Ba2Mg2Au2Si3Ge (C2)

Ba2Mg2Au2Si3Ge was built from SrMgAuSi2 (I-4m2) by replacing Sr by Ba, then replacing 25% of the Si by Ge in an ordered pattern.

The geometry is from r2SCAN (VASP, 520 eV cutoff) under symmetry constraints. Values from PBEsol (GPAW) and the machine-learned potential PET-MAD-S 1.6 follow a separate relaxation.

Computing times, on virtual CPUs of a shared AMD EPYC server
Method | k-points | One run
r2SCAN (VASP) | 6×6×5 | not given
r2SCAN (GPAW) | 6×6×5 | 4 min on 8 CPUs
PBEsol (GPAW) | 6×6×5 | 2.8 min on 4 CPUs
MS2 (VASP) | 6×6×5 | not given
OFR2 (VASP) | 6×6×5 | not given
PET-MAD-S 1.6 | n/a | under 1 s on 1 CPU
One run is the wall time to compute the 10-atom cell from scratch, at fixed geometry with those k-points, plus any analysis of its bands, orbitals and charges, which differs between methods.

The density of states is a broadened average over interpolated bands, and can be 20% or more from the value at the Fermi level itself.

The crystal is monoclinic (C2). Its primitive cell in JSON:
{"lattice_angstrom": [[-2.2381, -2.2782, -5.4592], [2.2381, 2.2782, -5.4592], [4.4768, -4.5571, 0.0]], "species": ["Mg", "Mg", "Ge", "Si", "Si", "Si", "Ba", "Ba", "Au", "Au"], "fractional": [[0.4975, 0.0011, 0.2531], [0.0011, 0.4975, 0.7469], [0.6117, 0.6117, 0.0], [0.1087, 0.1087, 0.5], [0.886, 0.886, 0.5], [0.383, 0.383, 0.0], [0.9991, 0.9991, 0.0], [0.5036, 0.5036, 0.5], [0.0237, 0.4856, 0.2655], [0.4856, 0.0237, 0.7345]]}

At 0 K, PET-MAD-S 1.6 finds no imaginary vibration in a supercell of 80 atoms. Its r2SCAN energy of mixing from BaMgAuSi2 and BaMgAuGe2 in the I-4m2 structure is −3 meV/atom.

Method | Formation energy (eV/atom) | Volume per atom (Å³) | Bulk modulus (GPa) | Density of states within 0.4 eV of E_F (states/eV per atom)
r2SCAN | −0.515 | 22.27 | n/a | 0.28
PBEsol | −0.513 | 21.76 | n/a | 0.28
PET-MAD-S 1.6 | −0.531 | 22.26 | 62 | n/a

It has no band gap in r2SCAN.